Relaxed structures: Ti2Cr2C3N

One point defect at a time was put into Ti2Cr2C3N: C vacancy (next to 6 Cr); Ti vacancy; Ti-on-Cr antisite. The perfect cell has 32 atoms. Its lattice was held, and the atoms relaxed.

A neutral C vacancy (next to 6 Cr) in Ti2Cr2C3N (R-3m), 32-atom cell, spin-polarized, relaxed in r2SCAN:
{"group": "R-3m", "cell": {"a": 5.893, "c": 28.768}, "sites": [["C", "6c", 0, 0, 0.2536], ["C", "9e", 0, 0.5, 0], ["C", "18h", 0.0036, 0.5018, 0.7457], ["Cr", "6c", 0, 0, 0.3737], ["Cr", "18h", 0.0157, 0.5079, 0.3757], ["N", "3b", 0, 0, 0.5], ["N", "9d", 0, 0.5, 0.5], ["Ti", "6c", 0, 0, 0.1207], ["Ti", "18h", 0.0012, 0.5006, 0.1231]]}

A neutral C vacancy (next to 6 Cr) in Ti2Cr2C3N (R-3m), 32-atom cell, spin-polarized, relaxed in PBEsol:
{"group": "R-3m", "cell": {"a": 5.856, "c": 28.563}, "sites": [["C", "6c", 0, 0, 0.253], ["C", "9e", 0, 0.5, 0], ["C", "18h", 0.0041, 0.5021, 0.7447], ["Cr", "6c", 0, 0, 0.3753], ["Cr", "18h", 0.0236, 0.5118, 0.3758], ["N", "3b", 0, 0, 0.5], ["N", "9d", 0, 0.5, 0.5], ["Ti", "6c", 0, 0, 0.1201], ["Ti", "18h", 0.0004, 0.5002, 0.1227]]}

A neutral C vacancy (next to 6 Cr) in Ti2Cr2C3N (R-3m), 32-atom cell, spin-polarized, relaxed in r2SCAN+rVV10:
{"group": "R-3m", "cell": {"a": 5.884, "c": 28.72}, "sites": [["C", "6c", 0, 0, 0.2537], ["C", "9e", 0, 0.5, 0], ["C", "18h", 0.0036, 0.5018, 0.7456], ["Cr", "6c", 0, 0, 0.3738], ["Cr", "18h", 0.0151, 0.5076, 0.3756], ["N", "3b", 0, 0, 0.5], ["N", "9d", 0, 0.5, 0.5], ["Ti", "6c", 0, 0, 0.1208], ["Ti", "18h", 0.0011, 0.5006, 0.123]]}

A neutral Ti vacancy in Ti2Cr2C3N (R-3m), 32-atom cell, spin-polarized, relaxed in r2SCAN:
{"group": "R3m", "cell": {"a": 5.893, "c": 28.768}, "sites": [["C", "3a", 0, 0, 0.2533], ["C", "3a", 0, 0, 0.7474], ["C", "3a", 0, 0, 0.9992], ["C", "9b", 0, 0.5, 0.2533], ["C", "9b", 0.1673, 0.3346, 0.3332], ["C", "9b", 0.1685, 0.3371, 0.08], ["Cr", "3a", 0, 0, 0.374], ["Cr", "3a", 0, 0, 0.6301], ["Cr", "9b", 0.0118, 0.5059, 0.6236], ["Cr", "9b", 0.1668, 0.3337, 0.7078], ["N", "3a", 0, 0, 0.5009], ["N", "9b", 0.1723, 0.3446, 0.8313], ["Ti", "3a", 0, 0, 0.1225], ["Ti", "9b", 0.1667, 0.3334, 0.2105], ["Ti", "9b", 0.1695, 0.339, 0.4586]]}

A neutral Ti vacancy in Ti2Cr2C3N (R-3m), 32-atom cell, spin-polarized, relaxed in PBEsol:
{"group": "R3m", "cell": {"a": 5.856, "c": 28.563}, "sites": [["C", "3a", 0, 0, 0.2553], ["C", "3a", 0, 0, 0.746], ["C", "3a", 0, 0, 0.9998], ["C", "9b", 0.1672, 0.3345, 0.3332], ["C", "9b", 0.1687, 0.3374, 0.0794], ["C", "9b", 0.1688, 0.3375, 0.5863], ["Cr", "3a", 0, 0, 0.371], ["Cr", "3a", 0, 0, 0.6332], ["Cr", "9b", 0.0243, 0.5122, 0.6234], ["Cr", "9b", 0.1704, 0.3408, 0.7086], ["N", "3a", 0, 0, 0.5006], ["N", "9b", 0.1719, 0.3438, 0.8316], ["Ti", "3a", 0, 0, 0.1228], ["Ti", "9b", 0.001, 0.5005, 0.8775], ["Ti", "9b", 0.1688, 0.3376, 0.4577]]}

A neutral Ti vacancy in Ti2Cr2C3N (R-3m), 32-atom cell, spin-polarized, relaxed in r2SCAN+rVV10:
{"group": "R3m", "cell": {"a": 5.884, "c": 28.72}, "sites": [["C", "3a", 0, 0, 0.0008], ["C", "3a", 0, 0, 0.2526], ["C", "3a", 0, 0, 0.7466], ["C", "9b", 0.0006, 0.5003, 0.7468], ["C", "9b", 0.0011, 0.5005, 0.0002], ["C", "9b", 0.0037, 0.5019, 0.2534], ["Cr", "3a", 0, 0, 0.37], ["Cr", "3a", 0, 0, 0.626], ["Cr", "9b", 0.0004, 0.5002, 0.6256], ["Cr", "9b", 0.1725, 0.3449, 0.7097], ["N", "3a", 0, 0, 0.4992], ["N", "9b", 0.0109, 0.5055, 0.5019], ["Ti", "3a", 0, 0, 0.8775], ["Ti", "9b", 0.0056, 0.5028, 0.8747], ["Ti", "9b", 0.1667, 0.3334, 0.4562]]}

A neutral Ti-on-Cr antisite in Ti2Cr2C3N (R-3m), 32-atom cell, relaxed in r2SCAN:
{"group": "R3m", "cell": {"a": 5.893, "c": 28.768}, "sites": [["C", "3a", 0, 0, 0.2457], ["C", "3a", 0, 0, 0.5002], ["C", "3a", 0, 0, 0.7554], ["C", "9b", 0.0013, 0.5006, 0.2475], ["C", "9b", 0.1667, 0.3334, 0.0863], ["C", "9b", 0.1724, 0.3449, 0.8321], ["Cr", "3a", 0, 0, 0.1292], ["Cr", "9b", 0.0268, 0.5134, 0.1233], ["Cr", "9b", 0.173, 0.3459, 0.2092], ["N", "3a", 0, 0, 0.0003], ["N", "9b", 0.1667, 0.3334, 0.3337], ["Ti", "3a", 0, 0, 0.3757], ["Ti", "3a", 0, 0, 0.6238], ["Ti", "3a", 0, 0, 0.8706], ["Ti", "9b", 0.0017, 0.5008, 0.6222], ["Ti", "9b", 0.1672, 0.3343, 0.7121]]}

A neutral Ti-on-Cr antisite in Ti2Cr2C3N (R-3m), 32-atom cell, relaxed in PBEsol:
{"group": "R3m", "cell": {"a": 5.856, "c": 28.563}, "sites": [["C", "3a", 0, 0, 0.2453], ["C", "3a", 0, 0, 0.5004], ["C", "3a", 0, 0, 0.756], ["C", "9b", 0.0002, 0.5001, 0.7531], ["C", "9b", 0.0015, 0.5008, 0.2473], ["C", "9b", 0.172, 0.3439, 0.832], ["Cr", "3a", 0, 0, 0.1273], ["Cr", "9b", 0.0228, 0.5114, 0.1237], ["Cr", "9b", 0.1717, 0.3433, 0.2091], ["N", "3a", 0, 0, 0.0004], ["N", "9b", 0.1668, 0.3335, 0.3338], ["Ti", "3a", 0, 0, 0.376], ["Ti", "3a", 0, 0, 0.6238], ["Ti", "3a", 0, 0, 0.8711], ["Ti", "9b", 0.0014, 0.5007, 0.6224], ["Ti", "9b", 0.167, 0.334, 0.7118]]}

A neutral Ti-on-Cr antisite in Ti2Cr2C3N (R-3m), 32-atom cell, relaxed in r2SCAN+rVV10:
{"group": "R3m", "cell": {"a": 5.884, "c": 28.72}, "sites": [["C", "3a", 0, 0, 0.2445], ["C", "3a", 0, 0, 0.4997], ["C", "3a", 0, 0, 0.7544], ["C", "9b", 0.0114, 0.5057, 0.5013], ["C", "9b", 0.1667, 0.3335, 0.5804], ["C", "9b", 0.1673, 0.3345, 0.0858], ["Cr", "3a", 0, 0, 0.8711], ["Cr", "9b", 0.0127, 0.5063, 0.1242], ["Cr", "9b", 0.1799, 0.3598, 0.2099], ["N", "3a", 0, 0, 0.9997], ["N", "9b", 0.0001, 0.5, 0.9996], ["Ti", "3a", 0, 0, 0.1293], ["Ti", "3a", 0, 0, 0.3762], ["Ti", "3a", 0, 0, 0.6242], ["Ti", "9b", 0.0009, 0.5005, 0.6213], ["Ti", "9b", 0.1675, 0.3349, 0.7111]]}
